Relaxed structures: YSF

Biaxial strain was applied to YSF in the (001) plane. Positive strain is tensile. Indices refer to the conventional cell of the ordered crystal (Pnma). The atoms and the rest of the lattice relaxed, so that the only stress is the imposed one.

YSF (Pnma), relaxed in r2SCAN:
{"group": "Pnma", "cell": {"a": 11.447, "b": 4.021, "c": 5.347}, "sites": [["F", "4c", 0.0541, 0.75, 0.0531], ["S", "4c", 0.1801, 0.25, 0.5262], ["Y", "4c", 0.1467, 0.25, 0.0263]]}

YSF (Pnma), relaxed in r2SCAN+D3(BJ):
{"group": "Pnma", "cell": {"a": 11.353, "b": 4.003, "c": 5.338}, "sites": [["F", "4c", 0.0538, 0.75, 0.0589], ["S", "4c", 0.1787, 0.25, 0.529], ["Y", "4c", 0.1471, 0.25, 0.0292]]}

YSF (Pnma), -1% biaxial strain in the (001) plane, relaxed in r2SCAN:
{"group": "Pnma", "cell": {"a": 11.333, "b": 3.981, "c": 5.369}, "sites": [["F", "4c", 0.0531, 0.75, 0.0653], ["S", "4c", 0.1783, 0.25, 0.5319], ["Y", "4c", 0.1476, 0.25, 0.0323]]}

YSF (Pnma), -1% biaxial strain in the (001) plane, relaxed in PBEsol:
{"group": "Pnma", "cell": {"a": 11.319, "b": 3.922, "c": 5.319}, "sites": [["F", "4c", 0.0502, 0.75, 0.0846], ["S", "4c", 0.1814, 0.25, 0.5377], ["Y", "4c", 0.1469, 0.25, 0.0379]]}

YSF (Pnma), -1% biaxial strain in the (001) plane, relaxed in r2SCAN+D3(BJ):
{"group": "Pnma", "cell": {"a": 11.239, "b": 3.964, "c": 5.359}, "sites": [["F", "4c", 0.053, 0.75, 0.0684], ["S", "4c", 0.1766, 0.25, 0.5328], ["Y", "4c", 0.1481, 0.25, 0.0333]]}

YSF (Pnma), -2% biaxial strain in the (001) plane, relaxed in r2SCAN:
{"group": "Pnma", "cell": {"a": 11.218, "b": 3.941, "c": 5.392}, "sites": [["F", "4c", 0.0523, 0.75, 0.0739], ["S", "4c", 0.1762, 0.25, 0.5348], ["Y", "4c", 0.1485, 0.25, 0.0354]]}

YSF (Pnma), -2% biaxial strain in the (001) plane, relaxed in PBEsol:
{"group": "Pnma", "cell": {"a": 11.205, "b": 3.883, "c": 5.343}, "sites": [["F", "4c", 0.0494, 0.75, 0.091], ["S", "4c", 0.1791, 0.25, 0.5395], ["Y", "4c", 0.1478, 0.25, 0.04]]}

YSF (Pnma), -2% biaxial strain in the (001) plane, relaxed in r2SCAN+D3(BJ):
{"group": "Pnma", "cell": {"a": 11.125, "b": 3.924, "c": 5.381}, "sites": [["F", "4c", 0.0521, 0.75, 0.0772], ["S", "4c", 0.1746, 0.25, 0.5356], ["Y", "4c", 0.149, 0.25, 0.0363]]}

YSF (Pnma), -3% biaxial strain in the (001) plane, relaxed in r2SCAN:
{"group": "Pnma", "cell": {"a": 11.104, "b": 3.901, "c": 5.415}, "sites": [["F", "4c", 0.0515, 0.75, 0.0817], ["S", "4c", 0.1742, 0.25, 0.5368], ["Y", "4c", 0.1494, 0.25, 0.0376]]}

YSF (Pnma), -3% biaxial strain in the (001) plane, relaxed in PBEsol:
{"group": "Pnma", "cell": {"a": 11.091, "b": 3.843, "c": 5.367}, "sites": [["F", "4c", 0.0487, 0.75, 0.0969], ["S", "4c", 0.1768, 0.25, 0.5404], ["Y", "4c", 0.1488, 0.25, 0.041]]}

YSF (Pnma), -3% biaxial strain in the (001) plane, relaxed in r2SCAN+D3(BJ):
{"group": "Pnma", "cell": {"a": 11.012, "b": 3.884, "c": 5.404}, "sites": [["F", "4c", 0.0513, 0.75, 0.0842], ["S", "4c", 0.1724, 0.25, 0.5368], ["Y", "4c", 0.15, 0.25, 0.0378]]}

YSF (Pnma), -3% biaxial strain in the (001) plane, other dimensions held, relaxed in r2SCAN:
{"group": "Pnma", "cell": {"a": 11.104, "b": 3.901, "c": 5.347}, "sites": [["F", "4c", 0.0516, 0.75, 0.0821], ["S", "4c", 0.1744, 0.25, 0.5378], ["Y", "4c", 0.1488, 0.25, 0.0384]]}

YSF (Pnma), -3% biaxial strain in the (001) plane, other dimensions held, relaxed in PBEsol:
{"group": "Pnma", "cell": {"a": 11.091, "b": 3.843, "c": 5.296}, "sites": [["F", "4c", 0.0487, 0.75, 0.0984], ["S", "4c", 0.1773, 0.25, 0.5418], ["Y", "4c", 0.1481, 0.25, 0.0423]]}

YSF (Pnma), -3% biaxial strain in the (001) plane, other dimensions held, relaxed in r2SCAN+D3(BJ):
{"group": "Pnma", "cell": {"a": 11.012, "b": 3.884, "c": 5.337}, "sites": [["F", "4c", 0.0515, 0.75, 0.0845], ["S", "4c", 0.1726, 0.25, 0.5377], ["Y", "4c", 0.1494, 0.25, 0.0385]]}
